Ti6Co4CuAg (I4/mmm)

Ti6Co4CuAg was modelled from Ti3Co2Cu (P4/mmm) by replacing 50% of the Cu by Ag in an ordered pattern.

Structure relaxed by r2SCAN in our DFT code. Also run on that structure: PBEsol+SOC (VASP). Relaxed separately: PBEsol (our DFT code).

Computing times, on virtual CPUs of a shared AMD EPYC server
Method | k-points | One run
r2SCAN (our DFT code) | 7×7×7 | 2.5 min on 1 CPU
PBEsol (our DFT code) | 7×7×7 | 1.7 min on 1 CPU
PBEsol+SOC (VASP) | 7×7×7 | not given
r2SCAN (our DFT code, second run) | 7×7×7 | 1.7 min on 2 CPUs
PBEsol+DMFT (w2dynamics) | 8×8×8 | not given
One run is the wall time to compute the 12-atom cell from scratch, at fixed geometry with those k-points, plus any analysis of its bands, orbitals and charges, which differs between methods. DMFT's k-points and times are for primitive cells, which can have fewer atoms, and one run covers its bands and all the iterations of its loop.

r2SCAN tends to overstate a metal's moments. Bulk Ti6Co4CuAg was computed with parallel spins. At its relaxed geometry under PBEsol, the lower of two antiparallel starts ends within 15 meV per magnetic atom, so the true order is left open. That test may not hold for r2SCAN, which finds much larger moments.

The crystal is tetragonal (I4/mmm). Its primitive cell in extended XYZ format, in Å:
12
Lattice="2.95 -2.95 0 2.95 2.95 0 -2.95 0 9.7632" pbc="T T T"
Ti 0 0 0
Ti 2.95 0 0
Ti 0 0 3.025
Ti 2.95 0 3.025
Ti 0 0 6.738
Ti 2.95 0 6.738
Co 1.475 1.475 1.494
Co 1.475 -1.475 1.494
Co 1.475 1.475 8.27
Co 1.475 -1.475 8.27
Ag 1.475 1.475 4.882
Cu 1.475 -1.475 4.882

At 0 K, r2SCAN finds no imaginary vibration at the zone centre. Its r2SCAN energy of mixing from Ti3Co2Cu and Ti3Co2Ag in the P4/mmm structure is +27 meV/atom.

Property | r2SCAN | PBEsol | PBEsol+SOC
Formation energy (eV/atom) | −0.242 | −0.257 | n/a
Spin moment per atom (μB) | 0.42 | 0.28 | 0.30
Volume per atom (Å³) | 14.16 | 13.58 | n/a
Bulk modulus (GPa) | n/a | 159 | n/a

It has no band gap in r2SCAN. All-electron LDA in the program FLEUR disagrees on the spin moment per atom, giving 0.00 μB. The hybrid HSE06 in our DFT code has no result, as its electronic state failed the program's own checks. The hybrid HSEsol in our DFT code has no result, as its electronic state failed the program's own checks. Dynamical mean-field theory (PBEsol+DMFT in w2dynamics; U = 7.3 eV and J = 0.88 eV on Co d; U = 3.7 eV and J = 0.57 eV on Ti d) describes the paramagnet at 600 K. Such results depend on U and J. The paramagnet is a Fermi liquid. It has a mass enhancement of 1.5 and no large unscreened d moment.